Orthorhombic Cr2Pd3Pt3 from first principles

This crystal was modelled from CrPt3 (Pm-3m) by replacing 50% of the Pt by Pd in an ordered pattern.

Method
VASP relaxed the cell in PBEsol, with PBE PAW potentials (Cr_pv, Pd, Pt), a 500 eV cutoff, Gaussian smearing of 0.1 eV. That geometry also served for the hybrid HSE06 (our DFT code).

Computing times, on virtual CPUs of a shared AMD EPYC server
Method | k-points | One run
PBEsol (VASP) | 9×9×9 | not given
r2SCAN-L (VASP) | 9×9×9 | not given
r2SCAN (our DFT code) | 9×9×9 | 2.4 min on 2 CPUs
HSE06 (our DFT code) | 7×7×7 | 4.9 min on 16 CPUs
PBEsol+DMFT (w2dynamics) | 8×8×8 | not given
One run is the wall time to compute the 8-atom cell from scratch, at fixed geometry with those k-points, plus any analysis of its bands, orbitals and charges, which differs between methods. DMFT's k-points and times are for primitive cells, which can have fewer atoms, and one run covers its bands and all the iterations of its loop.

The anisotropy is the energy with the spins across an axis, as a mean over such directions, less that with them along it. Here that axis is the orthorhombic axis of 7.69 Å. It is the spin-orbit part alone, with no dipolar or shape energy, for a perfectly ordered crystal at 0 K, from the magnetic force theorem on a finer k-mesh than the one listed (in the first method, 16×16×16). In tests on 17 metals, PBEsol gave the measured sign for 16, but came within a factor of two for only 10. HSE06 tends to make a metal's bands too wide and its moments too large, so a GGA is often nearer to measurement. Bulk Cr2Pd3Pt3 was computed with parallel spins. At its relaxed geometry under PBEsol, the lower of two antiparallel starts ends within 15 meV per magnetic atom, so the true order is left open.

Properties
Method | Formation energy (eV/atom) | Spin moment per atom (μB) | Volume per atom (Å³) | Magnetocrystalline anisotropy (positive for an easy axis), in meV/atom
PBEsol | −0.160 | 0.64 | 14.20 | 0.612
HSE06 | n/a | 0.76 | n/a | n/a

It has no band gap in PBEsol, and the states at the Fermi level are mainly Cr d, Pd d and Pt d. It has none in HSE06 either. In our DFT code, PBEsol gives a magnetocrystalline anisotropy (positive for an easy axis) of −0.016 meV/atom. r2SCAN in our DFT code disagrees on the magnetocrystalline anisotropy (positive for an easy axis), giving 0.049 meV/atom. Dynamical mean-field theory (PBEsol+DMFT in w2dynamics; U = 4.5 eV and J = 0.7 eV on Cr d; U = 5.1 eV and J = 0.7 eV on Pd d) describes the paramagnet at 600 K. Such results depend on U and J. The paramagnet is a bad metal, in which d electrons of Cr scatter too strongly to form quasiparticles, so it has no mass enhancement. It has unscreened d moments of up to 3.6 μB.

Stability
At 0 K, PBEsol in our DFT code finds no imaginary vibration at the zone centre. Its PBEsol energy of mixing from CrPt3 and CrPd3 in the Pm-3m structure is −17 meV/atom.

Structure
The crystal is orthorhombic (Fmmm). Its primitive cell in extended XYZ format, in Å:
8
Lattice="3.8411 0 3.8447 0 3.8464 3.8447 0 -3.8464 3.8447" pbc="T T T"
Cr 0 0 0
Cr 0 0 3.845
Pd 0 1.923 1.922
Pd 0 -1.923 1.922
Pd 1.921 0 1.922
Pt 1.921 0 5.767
Pt 1.921 -1.923 3.845
Pt 1.921 1.923 3.845